Relaxed structures: In4PAs3

In In4PAs3, one As atom in 12 (site 1 of 3) was replaced by C, S or Se. All runs used one cell of 32 atoms, in which the atoms and the lattice relaxed.

In4PAs3 (R3m), relaxed in r2SCAN (VASP):
{"group": "R3m", "cell": {"a": 4.283, "c": 41.949}, "sites": [["As", "3a", 0, 0, 0.0001], ["As", "3a", 0, 0, 0.249], ["As", "3a", 0, 0, 0.7511], ["In", "3a", 0, 0, 0.063], ["In", "3a", 0, 0, 0.312], ["In", "3a", 0, 0, 0.5609], ["In", "3a", 0, 0, 0.8141], ["P", "3a", 0, 0, 0.4998]]}

C substituting for As (site 1 of 3) in In4PAs3 (R3m), 1 in 12, relaxed in r2SCAN (VASP):
{"group": "R3m", "cell": {"a": 8.455, "c": 41.624}, "sites": [["As", "3a", 0, 0, 0.2498], ["As", "3a", 0, 0, 0.7506], ["As", "9b", 0.0099, 0.5049, 0.7498], ["As", "9b", 0.1686, 0.3373, 0.5848], ["As", "9b", 0.1703, 0.3405, 0.3327], ["C", "3a", 0, 0, 0], ["In", "3a", 0, 0, 0.0534], ["In", "3a", 0, 0, 0.3133], ["In", "3a", 0, 0, 0.5631], ["In", "3a", 0, 0, 0.8135], ["In", "9b", 0.0008, 0.5004, 0.8133], ["In", "9b", 0.0017, 0.5008, 0.5609], ["In", "9b", 0.0039, 0.5019, 0.062], ["In", "9b", 0.1889, 0.3778, 0.6486], ["P", "3a", 0, 0, 0.5006], ["P", "9b", 0.0002, 0.5001, 0.4998]]}

C substituting for As (site 1 of 3) in In4PAs3 (R3m), 1 in 12, relaxed in PBEsol (GPAW):
{"group": "R3m", "cell": {"a": 8.405, "c": 41.389}, "sites": [["As", "3a", 0, 0, 0.2499], ["As", "3a", 0, 0, 0.7505], ["As", "9b", 0.0106, 0.5053, 0.7498], ["As", "9b", 0.1686, 0.3372, 0.5849], ["As", "9b", 0.1708, 0.3416, 0.3325], ["C", "3a", 0, 0, 0], ["In", "3a", 0, 0, 0.0532], ["In", "3a", 0, 0, 0.3134], ["In", "3a", 0, 0, 0.5631], ["In", "3a", 0, 0, 0.8135], ["In", "9b", 0.0007, 0.5004, 0.8133], ["In", "9b", 0.0016, 0.5008, 0.5609], ["In", "9b", 0.0042, 0.5021, 0.062], ["In", "9b", 0.1893, 0.3786, 0.6487], ["P", "3a", 0, 0, 0.5007], ["P", "9b", 0.0002, 0.5001, 0.4998]]}

S substituting for As (site 1 of 3) in In4PAs3 (R3m), 1 in 12, relaxed in r2SCAN (VASP):
{"group": "R3m", "cell": {"a": 8.593, "c": 41.911}, "sites": [["As", "3a", 0, 0, 0.2487], ["As", "3a", 0, 0, 0.7514], ["As", "9b", 0.0018, 0.5009, 0.751], ["As", "9b", 0.1667, 0.3334, 0.5825], ["As", "9b", 0.1676, 0.3352, 0.333], ["In", "3a", 0, 0, 0.1854], ["In", "3a", 0, 0, 0.4389], ["In", "3a", 0, 0, 0.6886], ["In", "3a", 0, 0, 0.9364], ["In", "9b", 0.0004, 0.5002, 0.4395], ["In", "9b", 0.0008, 0.5004, 0.9365], ["In", "9b", 0.1667, 0.3334, 0.519], ["In", "9b", 0.1683, 0.3365, 0.0215], ["P", "3a", 0, 0, 0.5003], ["P", "9b", 0.0004, 0.5002, 0.5005], ["S", "3a", 0, 0, 0.9999]]}

S substituting for As (site 1 of 3) in In4PAs3 (R3m), 1 in 12, relaxed in PBEsol (GPAW):
{"group": "R3m", "cell": {"a": 8.543, "c": 41.683}, "sites": [["As", "3a", 0, 0, 0.2485], ["As", "3a", 0, 0, 0.7514], ["As", "9b", 0.0001, 0.5001, 0.7509], ["As", "9b", 0.0024, 0.5012, 0.0004], ["As", "9b", 0.1677, 0.3354, 0.5823], ["In", "3a", 0, 0, 0.0634], ["In", "3a", 0, 0, 0.3112], ["In", "3a", 0, 0, 0.5612], ["In", "3a", 0, 0, 0.8147], ["In", "9b", 0.0002, 0.5001, 0.8145], ["In", "9b", 0.0031, 0.5016, 0.3118], ["In", "9b", 0.1669, 0.3338, 0.8938], ["In", "9b", 0.1671, 0.3341, 0.3969], ["P", "3a", 0, 0, 0.4997], ["P", "9b", 0.1668, 0.3336, 0.8328], ["S", "3a", 0, 0, 0]]}

Se substituting for As (site 1 of 3) in In4PAs3 (R3m), 1 in 12, relaxed in r2SCAN (VASP):
{"group": "R3m", "cell": {"a": 8.62, "c": 41.965}, "sites": [["As", "3a", 0, 0, 0.2483], ["As", "3a", 0, 0, 0.7514], ["As", "9b", 0.0032, 0.5016, 0.0004], ["As", "9b", 0.1672, 0.3343, 0.5818], ["As", "9b", 0.1678, 0.3356, 0.0845], ["In", "3a", 0, 0, 0.0662], ["In", "3a", 0, 0, 0.3109], ["In", "3a", 0, 0, 0.5606], ["In", "3a", 0, 0, 0.8148], ["In", "9b", 0.0119, 0.506, 0.3111], ["In", "9b", 0.1667, 0.3334, 0.148], ["In", "9b", 0.167, 0.334, 0.8938], ["In", "9b", 0.1675, 0.335, 0.397], ["P", "3a", 0, 0, 0.4995], ["P", "9b", 0.1668, 0.3335, 0.8328], ["Se", "3a", 0, 0, 0.0002]]}

Se substituting for As (site 1 of 3) in In4PAs3 (R3m), 1 in 12, relaxed in PBEsol (GPAW):
{"group": "R3m", "cell": {"a": 8.572, "c": 41.723}, "sites": [["As", "3a", 0, 0, 0.2482], ["As", "3a", 0, 0, 0.7515], ["As", "9b", 0.0035, 0.5017, 0.0005], ["As", "9b", 0.1672, 0.3345, 0.5817], ["As", "9b", 0.1678, 0.3357, 0.0845], ["In", "3a", 0, 0, 0.066], ["In", "3a", 0, 0, 0.3109], ["In", "3a", 0, 0, 0.5607], ["In", "3a", 0, 0, 0.8149], ["In", "9b", 0.0117, 0.5059, 0.3111], ["In", "9b", 0.1667, 0.3334, 0.1481], ["In", "9b", 0.167, 0.3341, 0.8937], ["In", "9b", 0.1676, 0.3351, 0.397], ["P", "3a", 0, 0, 0.4995], ["P", "9b", 0.1668, 0.3335, 0.8327], ["Se", "3a", 0, 0, 0.0002]]}
